Relaxed structures: TiNb3C2N2

In TiNb3C2N2, every Ti atom was replaced by Si, Cr or Hf. Each began in the structure of TiNb3C2N2, and the atoms and the lattice relaxed within its symmetry.

HfNb3C2N2 (P-6m2), held on the lattice of TiNb3C2N2, relaxed in PBE:
{"group": "P-6m2", "cell": {"a": 3.039, "c": 10.73}, "sites": [["C", "2g", 0, 0, 0.1269], ["Hf", "1f", "2/3", "1/3", 0.5], ["N", "2g", 0, 0, 0.3747], ["Nb", "1e", "2/3", "1/3", 0], ["Nb", "2h", "1/3", "2/3", 0.2469]]}
